Relaxed structures: HfZrCu6

Films of HfZrCu6 with (11-20) faces were cut to different thicknesses. Each has the bulk's composition, and bare surfaces. The in-plane lattice was held at the bulk's, and all atoms relaxed.

HfZrCu6 (R-3), relaxed in PBEsol:
{"group": "R-3", "cell": {"a": 7.378, "c": 7.093}, "sites": [["Cu", "18f", 0.0012, 0.7063, 0.7509], ["Hf", "3a", 0, 0, 0], ["Zr", "3b", 0, 0, 0.5]]}

The (11-20) surface of HfZrCu6 (R-3), 3.7 Å film, relaxed in r2SCAN:
8
Lattice="4.8991 -0.0038 0 -1.4421 6.2317 0 0 0 16.0323" pbc="T T F"
Cu 0.815 1.546 6.625
Cu 1.692 3.806 7.003
Cu 3.494 5.478 7.018
Zr 2.45 -0.002 8.016
Hf -0.721 3.116 8.016
Cu -0.037 0.75 9.014
Cu 1.765 2.421 9.029
Cu 2.642 4.682 9.407

The (11-20) surface of HfZrCu6 (R-3), 3.7 Å film, relaxed in PBEsol:
8
Lattice="4.8722 -0.0004 0 -1.4299 6.2019 0 0 0 16.0323" pbc="T T F"
Cu 0.819 1.54 6.63
Cu 1.686 3.795 7.008
Cu 3.479 5.458 7.019
Zr 2.436 0 8.016
Hf -0.715 3.101 8.016
Cu -0.036 0.743 9.013
Cu 1.756 2.407 9.025
Cu 2.623 4.661 9.402

The (11-20) surface of HfZrCu6 (R-3), 7.4 Å film, relaxed in r2SCAN:
16
Lattice="4.8991 -0.0038 0 -1.4421 6.2317 0 0 0 19.7215" pbc="T T F"
Cu 0.787 1.541 6.8
Cu 3.578 5.414 7.043
Cu 1.589 3.84 7.061
Zr 2.61 0.046 7.945
Hf 4.011 3.066 8.024
Cu 0.131 0.603 9.137
Cu 1.585 2.509 9.167
Cu 2.592 4.671 9.731
Cu 0.144 4.673 9.99
Cu 2.594 0.603 10.554
Cu 4.047 2.509 10.584
Hf 0.167 0.046 11.697
Zr 1.568 3.066 11.776
Cu -0.842 3.929 12.679
Cu 1.146 5.504 12.661
Cu 3.391 1.571 12.921

The (11-20) surface of HfZrCu6 (R-3), 7.4 Å film, relaxed in PBEsol:
16
Lattice="4.8722 -0.0004 0 -1.4299 6.2019 0 0 0 19.7215" pbc="T T F"
Cu 0.791 1.533 6.814
Cu 1.574 3.831 7.078
Cu 3.568 5.388 7.065
Zr 2.602 0.057 7.957
Hf 3.98 3.038 8.027
Cu 0.133 0.598 9.143
Cu 1.572 2.501 9.174
Cu 2.581 4.652 9.743
Cu 0.147 4.651 9.978
Cu 2.585 0.599 10.548
Cu 4.024 2.502 10.578
Hf 0.177 0.063 11.694
Zr 1.555 3.044 11.764
Cu 1.153 5.472 12.644
Cu -0.841 3.915 12.657
Cu 3.367 1.568 12.907

The (11-20) surface of HfZrCu6 (R-3), 11.1 Å film, relaxed in r2SCAN:
24
Lattice="4.8991 -0.0038 0 -1.4421 6.2317 0 0 0 23.4107" pbc="T T F"
Cu 0.757 1.53 6.77
Cu 1.583 3.828 7.039
Cu 3.565 5.403 7.032
Zr 2.574 0.039 7.928
Hf 4.027 3.064 8.029
Cu 0.117 0.6 9.128
Cu 1.588 2.483 9.126
Cu 2.56 4.674 9.594
Cu 0.105 4.664 10.098
Cu 2.516 0.606 10.594
Cu 4.119 2.445 10.626
Hf 0 0 11.705
Zr 1.728 3.114 11.705
Cu -0.662 3.783 12.785
Cu 0.941 5.622 12.816
Cu 3.352 1.564 13.313
Cu 0.897 1.554 13.817
Cu 1.869 3.745 14.285
Cu 3.34 5.628 14.283
Hf -0.57 3.164 15.381
Zr 0.883 6.189 15.483
Cu -0.108 0.825 16.379
Cu 1.874 2.4 16.371
Cu 2.7 4.698 16.641

The (11-20) surface of HfZrCu6 (R-3), 11.1 Å film, relaxed in PBEsol:
24
Lattice="4.8722 -0.0004 0 -1.4299 6.2019 0 0 0 23.4107" pbc="T T F"
Cu 0.764 1.527 6.79
Cu 1.566 3.826 7.071
Cu 3.557 5.38 7.067
Zr 2.564 0.055 7.956
Hf 3.998 3.038 8.045
Cu 0.118 0.597 9.142
Cu 1.575 2.476 9.143
Cu 2.549 4.654 9.605
Cu 0.11 4.642 10.093
Cu 2.498 0.61 10.604
Cu 4.101 2.437 10.634
Hf 0 0 11.705
Zr 1.721 3.101 11.705
Cu -0.659 3.764 12.777
Cu 0.945 5.592 12.807
Cu 3.333 1.559 13.318
Cu 0.893 1.547 13.806
Cu 1.867 3.726 14.268
Cu 3.325 5.605 14.268
Hf -0.556 3.163 15.365
Zr 0.878 6.147 15.455
Cu -0.115 0.822 16.343
Cu 1.876 2.376 16.34
Cu 2.678 4.675 16.62
